Relaxed structures: TiAlN

One point defect at a time was put into TiAlN: Al vacancy; Ti-on-Al antisite; Ti vacancy. The perfect cell has 30 atoms. Its lattice was held, and the atoms relaxed.

A neutral Al vacancy in TiAlN (I-4m2), 30-atom cell, relaxed in r2SCAN:
29
Lattice="2.0856 -6.2569 4.0718 -2.0856 6.2569 4.0718 -6.2569 -2.0856 4.0718" pbc="T T T"
N -0.011 -2.161 2.097
Ti -4.233 -2.231 4.039
Ti 0.009 -2.236 4.026
N -2.111 -2.091 4.05
Ti -2.086 -4.171 4.132
Ti -2.249 -0.007 4.143
N -2.096 2.117 4.082
Ti -2.215 4.262 4.185
Al 0 0 5.987
Al -2.032 -6.247 6.088
Al -4.212 -4.169 6.142
N -2.086 -4.171 6.114
Al 0.041 -4.173 6.142
Al -2.139 -2.096 6.088
Al -4.204 -0.039 6.124
N -2.088 0.016 6.076
Al -6.226 2.102 6.099
Al -2.117 2.069 6.099
Al -4.138 4.21 6.124
N -6.246 0.075 6.169
N 0 0 7.949
Ti -2.086 -4.171 8.09
N -4.146 0.006 8.121
Ti -2.024 0.145 8.111
Ti -6.266 0.151 8.098
N -4.16 -4.202 8.153
Ti -4.008 -2.079 8.214
Ti -4.042 -6.347 8.257
N -4.169 -2.102 10.148

A neutral Al vacancy in TiAlN (I-4m2), 30-atom cell, relaxed in PBEsol:
29
Lattice="2.0811 -6.2434 4.0444 -2.0811 6.2434 4.0444 -6.2434 -2.0811 4.0444" pbc="T T T"
N -0.005 -2.136 2.081
Ti -4.216 -2.207 4.007
Ti 0.008 -2.205 4.001
N -2.101 -2.086 4.025
Ti -2.081 -4.162 4.094
Ti -2.209 -0.007 4.107
N -2.089 2.108 4.06
Ti -2.194 4.244 4.143
N -2.088 0.011 6.038
Al 0 0 5.951
Al -2.031 -6.233 6.057
Al -4.203 -4.153 6.09
N -2.081 -4.162 6.076
Al 0.041 -4.172 6.09
Al -2.132 -2.091 6.057
Al -4.201 -0.054 6.069
N -6.239 0.055 6.125
Al -6.222 2.093 6.069
Al -2.103 2.069 6.069
Al -4.124 4.217 6.069
N 0 0 7.923
Ti -2.081 -4.162 8.049
Ti -6.251 0.124 8.046
N -4.154 -4.189 8.104
N -4.142 0.004 8.07
Ti -2.028 0.126 8.051
Ti -4.049 -6.325 8.188
Ti -4.035 -2.074 8.152
N -4.156 -2.092 10.083

A neutral Ti-on-Al antisite in TiAlN (I-4m2), 30-atom cell, relaxed in r2SCAN:
30
Lattice="2.0856 -6.2569 4.0718 -2.0856 6.2569 4.0718 -6.2569 -2.0856 4.0718" pbc="T T T"
Ti 0 0 1.96
N 0.005 -2.116 2.084
Ti -4.183 -2.182 4.009
Ti -2.086 -4.171 4.097
N -2.101 -2.094 4.095
Ti 0.003 -1.982 4.063
Ti -2.168 0.004 4.114
N -2.09 2.096 4.098
Ti -2.111 4.218 4.133
Al -2.084 -6.255 6.114
Al -4.175 -4.173 6.128
N -2.086 -4.171 6.101
Al 0.004 -4.169 6.128
Al -2.087 -2.088 6.114
Al -4.195 -0.023 6.115
N -2.152 -0.012 6.085
Al 0 0 6.065
Al -6.231 2.066 6.113
Al -2.111 2.105 6.113
Al -4.148 4.194 6.115
N -6.262 0.031 6.156
N 0 0 7.986
Ti -2.086 -4.171 8.11
Ti -6.26 -0.103 8.135
Ti -2.074 0.097 8.081
Ti -4.146 -6.303 8.205
N -4.167 -4.181 8.17
Ti -4.089 -2.089 8.186
N -4.156 0.008 8.167
N -4.105 -2.074 10.156

A neutral Ti-on-Al antisite in TiAlN (I-4m2), 30-atom cell, relaxed in PBEsol:
30
Lattice="2.0811 -6.2434 4.0444 -2.0811 6.2434 4.0444 -6.2434 -2.0811 4.0444" pbc="T T T"
Ti 0 0 1.941
N 0.003 -2.096 2.065
Ti -4.171 -2.143 3.992
Ti 0.001 -2.059 4.036
Ti -2.081 -4.162 4.075
N -2.097 -2.087 4.063
Ti -2.123 0.005 4.08
N -2.087 2.096 4.069
Ti -2.118 4.21 4.104
N -2.118 0.002 6.043
Al 0 0 6.004
Al -2.085 -6.243 6.082
Al -4.166 -4.162 6.083
N -2.081 -4.162 6.069
Al 0.004 -4.162 6.083
Al -2.077 -2.082 6.082
N -6.247 0.015 6.11
Al -4.177 -0.022 6.067
Al -6.226 2.061 6.079
Al -2.098 2.101 6.079
Al -4.148 4.184 6.067
N 0 0 7.939
Ti -2.072 0.062 8.037
Ti -4.126 -6.291 8.149
N -4.156 -4.177 8.113
Ti -2.081 -4.162 8.069
Ti -4.12 -2.086 8.124
Ti -6.244 -0.022 8.081
N -4.147 0.006 8.107
N -4.125 -2.083 10.087

A neutral Ti vacancy in TiAlN (I-4m2), 30-atom cell, relaxed in r2SCAN:
29
Lattice="2.0856 -6.2569 4.0718 -2.0856 6.2569 4.0718 -6.2569 -2.0856 4.0718" pbc="T T T"
N -0.028 0.031 0.058
N 0 -2.086 2.019
Al 0.006 -0.087 2.08
Ti -4.214 -2.06 4.026
Ti -2.098 -4.165 4.082
N -2.139 -2.115 4.055
Ti -2.014 -0.056 4.115
N -2.057 2.055 4.13
Ti -2.086 4.171 4.096
Al -1.958 -2.145 6.049
Al -6.385 2.145 6.049
Al -2.086 -6.257 6.105
N -2.045 -4.185 6.075
N -2.011 -0.159 6.095
Al -4.171 0 6.089
N -6.331 0.159 6.095
Al -4.274 -4.169 6.168
Al 0.012 -4.248 6.15
Al -2.091 2.173 6.152
Al -4.068 4.169 6.168
Ti -2.043 -4.197 8.097
N -4.118 -4.142 8.126
Ti -6.255 -0.123 8.089
N -4.171 0 8.116
Ti -2.087 0.123 8.089
Ti -4.243 -6.201 8.187
Ti -4.158 -2.092 8.153
N -4.212 -2.072 10.147
Al -6.269 -2.009 10.222

A neutral Ti vacancy in TiAlN (I-4m2), 30-atom cell, relaxed in PBEsol:
29
Lattice="2.0811 -6.2434 4.0444 -2.0811 6.2434 4.0444 -6.2434 -2.0811 4.0444" pbc="T T T"
N -0.028 0.022 0.045
N 0 -2.081 1.998
Al 0.008 -0.075 2.074
N -2.13 -2.105 4.032
Ti -4.205 -2.035 4
Ti -4.12 2.035 4
Ti -2.105 -4.152 4.059
Ti -2.017 -0.049 4.084
N -2.053 2.059 4.089
Ti -2.081 4.162 4.065
N -2.06 -4.17 6.042
Al -1.961 -2.123 6.016
Al -4.162 0 6.046
Al -6.364 2.123 6.016
Al -2.081 -6.243 6.07
Al -4.257 -4.162 6.117
Al 0.008 -4.236 6.095
N -2.021 -0.112 6.053
N -6.304 0.112 6.053
Al -2.089 2.156 6.118
Al -4.067 4.162 6.117
Ti -6.239 -0.1 8.044
Ti -2.086 0.1 8.044
Ti -4.226 -6.194 8.128
N -4.113 -4.138 8.076
Ti -4.138 -2.091 8.103
N -4.162 0 8.069
N -4.184 -2.074 10.087
Al -6.251 -2.008 10.139
